Relaxed structures: TaNb2CN2

In TaNb2CN2, one C atom in 4 was replaced by B, F or Cl. All runs used one cell of 24 atoms, in which the atoms and the lattice relaxed.

B substituting for C in TaNb2CN2 (P3m1), 1 in 4, relaxed in PBE (VASP):
{"group": "P3m1", "cell": {"a": 6.003, "c": 8.637}, "sites": [["B", "1a", 0, 0, 0.6675], ["C", "3d", 0.0005, 0.5002, 0.6661], ["N", "1a", 0, 0, 0.0047], ["N", "1a", 0, 0, 0.3289], ["N", "3d", 0.5006, 0.0012, 0.3294], ["N", "3d", 0.5007, 0.0013, 0.0049], ["Nb", "1c", "2/3", "1/3", 0.1659], ["Nb", "1c", "2/3", "1/3", 0.8313], ["Nb", "3d", 0.1663, 0.3327, 0.1659], ["Nb", "3d", 0.168, 0.336, 0.8327], ["Ta", "1c", "2/3", "1/3", 0.5021], ["Ta", "3d", 0.1679, 0.3358, 0.5008]]}

B substituting for C in TaNb2CN2 (P3m1), 1 in 4, relaxed in r2SCAN (VASP):
{"group": "P3m1", "cell": {"a": 5.989, "c": 8.614}, "sites": [["B", "1a", 0, 0, 0.6672], ["C", "3d", 0.0005, 0.5003, 0.6657], ["N", "1a", 0, 0, 0.0049], ["N", "1a", 0, 0, 0.3291], ["N", "3d", 0.5006, 0.0013, 0.3299], ["N", "3d", 0.5007, 0.0015, 0.0048], ["Nb", "1c", "2/3", "1/3", 0.166], ["Nb", "1c", "2/3", "1/3", 0.8311], ["Nb", "3d", 0.1663, 0.3326, 0.1661], ["Nb", "3d", 0.1679, 0.3357, 0.8323], ["Ta", "1c", "2/3", "1/3", 0.5022], ["Ta", "3d", 0.1678, 0.3357, 0.5011]]}

F substituting for C in TaNb2CN2 (P3m1), 1 in 4, relaxed in PBE (VASP):
{"group": "P3m1", "cell": {"a": 5.962, "c": 8.739}, "sites": [["C", "3d", 0.003, 0.5015, 0.6666], ["F", "1a", 0, 0, 0.6667], ["N", "1a", 0, 0, 0.0021], ["N", "1a", 0, 0, 0.3325], ["N", "3d", 0.0022, 0.5011, 0.3302], ["N", "3d", 0.0025, 0.5012, 0.0035], ["Nb", "1c", "2/3", "1/3", 0.1661], ["Nb", "1c", "2/3", "1/3", 0.8324], ["Nb", "3d", 0.166, 0.3319, 0.166], ["Nb", "3d", 0.1718, 0.3437, 0.8382], ["Ta", "1c", "2/3", "1/3", 0.5022], ["Ta", "3d", 0.1727, 0.3454, 0.4948]]}

F substituting for C in TaNb2CN2 (P3m1), 1 in 4, relaxed in r2SCAN (VASP):
{"group": "P3m1", "cell": {"a": 5.946, "c": 8.715}, "sites": [["C", "3d", 0.0023, 0.5012, 0.6662], ["F", "1a", 0, 0, 0.6664], ["N", "1a", 0, 0, 0.0022], ["N", "1a", 0, 0, 0.3331], ["N", "3d", 0.0023, 0.5012, 0.3306], ["N", "3d", 0.0025, 0.5013, 0.0035], ["Nb", "1c", "2/3", "1/3", 0.1662], ["Nb", "1c", "2/3", "1/3", 0.8321], ["Nb", "3d", 0.166, 0.3321, 0.1661], ["Nb", "3d", 0.1717, 0.3433, 0.8379], ["Ta", "1c", "2/3", "1/3", 0.5022], ["Ta", "3d", 0.1726, 0.3453, 0.4949]]}

Cl substituting for C in TaNb2CN2 (P3m1), 1 in 4, relaxed in PBE (VASP):
{"group": "P3m1", "cell": {"a": 6.012, "c": 8.784}, "sites": [["C", "3d", 0.001, 0.5005, 0.6661], ["Cl", "1a", 0, 0, 0.6675], ["N", "1a", 0, 0, 0.0053], ["N", "1a", 0, 0, 0.3293], ["N", "3d", 0.5006, 0.0011, 0.3287], ["N", "3d", 0.5006, 0.0012, 0.0053], ["Nb", "1c", "2/3", "1/3", 0.1662], ["Nb", "1c", "2/3", "1/3", 0.8317], ["Nb", "3d", 0.1655, 0.331, 0.166], ["Nb", "3d", 0.1747, 0.3495, 0.8406], ["Ta", "1c", "2/3", "1/3", 0.5023], ["Ta", "3d", 0.1748, 0.3496, 0.4924]]}

Cl substituting for C in TaNb2CN2 (P3m1), 1 in 4, relaxed in r2SCAN (VASP):
{"group": "P3m1", "cell": {"a": 5.998, "c": 8.765}, "sites": [["C", "3d", 0.0007, 0.5003, 0.6657], ["Cl", "1a", 0, 0, 0.667], ["N", "1a", 0, 0, 0.0056], ["N", "1a", 0, 0, 0.3294], ["N", "3d", 0.5005, 0.0009, 0.3292], ["N", "3d", 0.5005, 0.0011, 0.0053], ["Nb", "1c", "2/3", "1/3", 0.1663], ["Nb", "1c", "2/3", "1/3", 0.8315], ["Nb", "3d", 0.1655, 0.3309, 0.1662], ["Nb", "3d", 0.1748, 0.3495, 0.8406], ["Ta", "1c", "2/3", "1/3", 0.5024], ["Ta", "3d", 0.1749, 0.3499, 0.4924]]}
